Relaxed structures: ZrTiS4

One point defect at a time was put into ZrTiS4: S vacancy (next to 1 Ti and 2 Zr); Zr vacancy; S interstitial. The perfect cell has 24 atoms. Its lattice was held, and the atoms relaxed.

A neutral S vacancy (next to 1 Ti and 2 Zr) in ZrTiS4 (P21/m), 24-atom cell, spin-polarized, relaxed in PBEsol (GPAW):
23
Lattice="0 -7.3067 0 6.3047 -3.6534 1.1058 -4.8931 0 8.6493" pbc="T T T"
S 0.622 -6.418 1.142
S 0.622 -2.716 1.142
S 3.599 -6.418 1.677
S 3.599 -2.715 1.677
Zr 5.097 -8.22 2.626
Zr 5.06 -4.567 2.584
Ti 1.922 -6.382 3.38
Ti 1.922 -2.752 3.38
S 0.223 -8.22 3.661
S 0.142 -4.567 3.735
S 3.276 -8.22 4.331
S 3.299 -4.567 4.307
S -1.771 -6.599 5.856
S 1.359 -6.259 5.938
S 1.359 -2.874 5.938
S -1.771 -2.534 5.856
Ti -0.051 -8.22 6.121
Ti -0.52 -4.567 6.365
Zr -3.91 -6.267 7.15
Zr -3.91 -2.866 7.15
S -2.315 -4.567 8.024
S 0.539 -8.22 8.47
S 0.76 -4.567 8.555

A neutral Zr vacancy in ZrTiS4 (P21/m), 24-atom cell, relaxed in PBEsol (GPAW):
23
Lattice="0 -7.3067 0 6.3047 -3.6534 1.1058 -4.8931 0 8.6493" pbc="T T T"
S 0.551 -6.457 1.227
S 0.551 -2.676 1.227
S 3.535 -6.218 1.924
S 3.535 -2.915 1.924
Zr 5.27 -8.22 2.702
S 3.876 -4.567 3.141
Ti 1.593 -6.518 3.363
Ti 1.593 -2.615 3.363
S 0.046 -8.22 3.853
S 0.176 -4.567 3.852
S 3.156 -8.22 4.145
S -1.801 -6.426 5.53
S -1.801 -2.708 5.53
S 1.306 -6.384 6.019
S 1.306 -2.75 6.019
Ti -0.417 -8.22 6.427
Ti -0.432 -4.567 6.42
Zr -3.705 -6.418 7.188
Zr -3.705 -2.716 7.188
S -2.21 -4.567 8.051
S -2.168 -8.22 8.15
S 0.778 -4.567 8.528
S 0.791 -8.22 8.639

A neutral S interstitial in ZrTiS4 (P21/m), 24-atom cell, relaxed in PBEsol (GPAW):
25
Lattice="0 -7.3067 0 6.3047 -3.6534 1.1058 -4.8931 0 8.6493" pbc="T T T"
S 0.617 -6.393 1.076
S 0.704 -2.74 1.208
S 3.617 -6.393 1.728
S 3.676 -2.74 1.732
Zr 5.122 -8.173 2.697
Zr 5.122 -4.614 2.697
Ti 1.632 -6.393 3.216
Ti 2.111 -2.74 3.538
S 0.233 -8.38 3.775
S 0.233 -4.407 3.775
S 4.423 -10.047 4.284
S 3.089 -7.872 4.266
S 3.089 -4.915 4.266
S -1.741 -6.393 5.362
S -1.774 -2.74 5.532
S 1.346 -2.74 5.995
S 1.23 -6.393 6.121
Ti -0.35 -8.272 6.346
Ti -0.35 -4.515 6.346
Zr -3.768 -6.393 7.088
Zr -3.678 -2.74 7.195
S -2.159 -8.124 7.93
S -2.159 -4.663 7.93
S 0.785 -8.227 8.578
S 0.785 -4.56 8.578
